SrPb2TeO6 (Fm-3m)

SrPb2TeO6 was modelled from MgPb2TeO6 (Fm-3m) by replacing Mg by Sr.

Method
VASP relaxed the cell in PBE, with PBE PAW potentials (O, Sr_sv, Te, Pb_d), a 520 eV cutoff, Gaussian smearing of 0.1 eV. That geometry also served for the hybrid HSE06@PBE (GPAW) and LAK (VASP). A copy was also relaxed with the machine-learned potential SevenNet-l3i5.

Computing times, on virtual CPUs of a shared server
Method | k-points | One run
PBE (VASP) | 7×7×7 | not given
LAK (VASP) | 7×7×7 | not given
HSE06@PBE (GPAW) | 4×4×4 | 3.9 min on 6 CPUs
SevenNet-l3i5 | n/a | under 1 s on 1 CPU
One run is the wall time to compute the 10-atom cell from scratch, at fixed geometry with those k-points, plus any analysis of its bands, orbitals and charges, which differs between methods.

A machine-learned potential finds that this structure, once disturbed, distorts and gains at least 117 meV per atom. Spin-orbit coupling is left out of the properties listed below, though the crystal holds Pb and Te.

Structure
The crystal is cubic (Fm-3m). Its primitive cell in POSCAR format:
SrPb2TeO6
1.0
0 4.2962 4.2962
4.2962 0 4.2962
4.2962 4.2962 0
O Sr Te Pb
6 1 1 2
Direct
0.2744 0.7256 0.2744
0.2744 0.7256 0.7256
0.7256 0.2744 0.2744
0.7256 0.7256 0.2744
0.2744 0.2744 0.7256
0.7256 0.2744 0.7256
0 0 0
0.5 0.5 0.5
0.75 0.75 0.75
0.25 0.25 0.25

Sr has 6 O at 2.36 Å; Te has 6 O at 1.94 Å.

Properties
Property | Method and value
Band gap (eV) | PBE gives 2.12, HSE06@PBE gives 3.54, LAK gives 2.69
Formation energy (eV/atom) | PBE gives −1.440
Volume per atom (Å³) | PBE gives 15.86, SevenNet-l3i5 gives 15.88
Harmonic-mean electron mass (m_e) | PBE gives 0.353
Highest TO phonon at Γ (cm⁻¹) | PBE gives 748, SevenNet-l3i5 gives 747

In PBE the gap is direct; the valence edge is mainly O p; the conduction edge is mainly Pb p.

Stability
At 0 K, PBE finds it unstable, with imaginary vibration at the zone centre (down to 189i cm⁻¹).